Relaxed structures: Ba2Ir2Al7In

In Ba2Ir2Al7In, every In atom was replaced by Ga, Cd, Sn or Tl. Each began in the structure of Ba2Ir2Al7In, and the atoms and the lattice relaxed within its symmetry.

Ba2Ir2Al7Ga (P2/m), relaxed in PBEsol:
{"group": "P2/m", "cell": {"a": 7.595, "b": 4.123, "c": 7.96, "beta": 90.39}, "sites": [["Al", "1a", 0, 0, 0], ["Al", "2n", 0.0513, 0.5, 0.7501], ["Al", "2n", 0.2672, 0.5, 0.0726], ["Al", "2n", 0.2718, 0.5, 0.4285], ["Ba", "2m", 0.3921, 0, 0.752], ["Ga", "1c", 0, 0, 0.5], ["Ir", "2m", 0.1718, 0, 0.2499]]}

Ba2Ir2Al7Ga (P2/m), relaxed in HSE06:
{"group": "P2/m", "cell": {"a": 7.703, "b": 4.139, "c": 8.019, "beta": 90.34}, "sites": [["Al", "1a", 0, 0, 0], ["Al", "2n", 0.054, 0.5, 0.7512], ["Al", "2n", 0.259, 0.5, 0.0741], ["Al", "2n", 0.2621, 0.5, 0.4262], ["Ba", "2m", 0.3962, 0, 0.7518], ["Ga", "1c", 0, 0, 0.5], ["Ir", "2m", 0.1651, 0, 0.2492]]}

Ba2Ir2Al7Cd (P2/m), relaxed in PBEsol:
{"group": "P2/m", "cell": {"a": 7.706, "b": 4.111, "c": 8.136, "beta": 93.68}, "sites": [["Al", "1a", 0, 0, 0], ["Al", "2n", 0.0347, 0.5, 0.7616], ["Al", "2n", 0.2665, 0.5, 0.0675], ["Al", "2n", 0.2914, 0.5, 0.4138], ["Ba", "2m", 0.3845, 0, 0.7567], ["Cd", "1c", 0, 0, 0.5], ["Ir", "2m", 0.1887, 0, 0.2425]]}

Ba2Ir2Al7Cd (P2/m), relaxed in HSE06:
{"group": "P2/m", "cell": {"a": 7.822, "b": 4.135, "c": 8.215, "beta": 93.64}, "sites": [["Al", "1a", 0, 0, 0], ["Al", "2n", 0.0369, 0.5, 0.7664], ["Al", "2n", 0.2602, 0.5, 0.0674], ["Al", "2n", 0.2797, 0.5, 0.4074], ["Ba", "2m", 0.3887, 0, 0.7543], ["Cd", "1c", 0, 0, 0.5], ["Ir", "2m", 0.1824, 0, 0.2405]]}

Ba2Ir2Al7Sn (P2/m), relaxed in PBEsol:
{"group": "P2/m", "cell": {"a": 7.615, "b": 4.157, "c": 8.1, "beta": 93.46}, "sites": [["Al", "1a", 0, 0, 0], ["Al", "2n", 0.0393, 0.5, 0.7646], ["Al", "2n", 0.2696, 0.5, 0.0712], ["Al", "2n", 0.3037, 0.5, 0.4182], ["Ba", "2m", 0.385, 0, 0.762], ["Ir", "2m", 0.1852, 0, 0.2471], ["Sn", "1c", 0, 0, 0.5]]}

Ba2Ir2Al7Sn (P2/m), relaxed in HSE06:
{"group": "P2/m", "cell": {"a": 7.706, "b": 4.168, "c": 8.146, "beta": 92.96}, "sites": [["Al", "1a", 0, 0, 0], ["Al", "2n", 0.0427, 0.5, 0.765], ["Al", "2n", 0.2647, 0.5, 0.072], ["Al", "2n", 0.2928, 0.5, 0.4161], ["Ba", "2m", 0.3897, 0, 0.7595], ["Ir", "2m", 0.1778, 0, 0.2459], ["Sn", "1c", 0, 0, 0.5]]}

Ba2Ir2Al7Tl (P2/m), relaxed in PBEsol:
{"group": "P2/m", "cell": {"a": 7.698, "b": 4.118, "c": 8.232, "beta": 95.28}, "sites": [["Al", "1a", 0, 0, 0], ["Al", "2n", 0.0315, 0.5, 0.7692], ["Al", "2n", 0.2669, 0.5, 0.0705], ["Al", "2n", 0.3124, 0.5, 0.4116], ["Ba", "2m", 0.382, 0, 0.7642], ["Ir", "2m", 0.1888, 0, 0.246], ["Tl", "1c", 0, 0, 0.5]]}

Ba2Ir2Al7Tl (P2/m), relaxed in HSE06:
{"group": "P2/m", "cell": {"a": 7.784, "b": 4.131, "c": 8.298, "beta": 95.15}, "sites": [["Al", "1a", 0, 0, 0], ["Al", "2n", 0.0341, 0.5, 0.7705], ["Al", "2n", 0.2608, 0.5, 0.0707], ["Al", "2n", 0.3025, 0.5, 0.4078], ["Ba", "2m", 0.386, 0, 0.7615], ["Ir", "2m", 0.182, 0, 0.2451], ["Tl", "1c", 0, 0, 0.5]]}
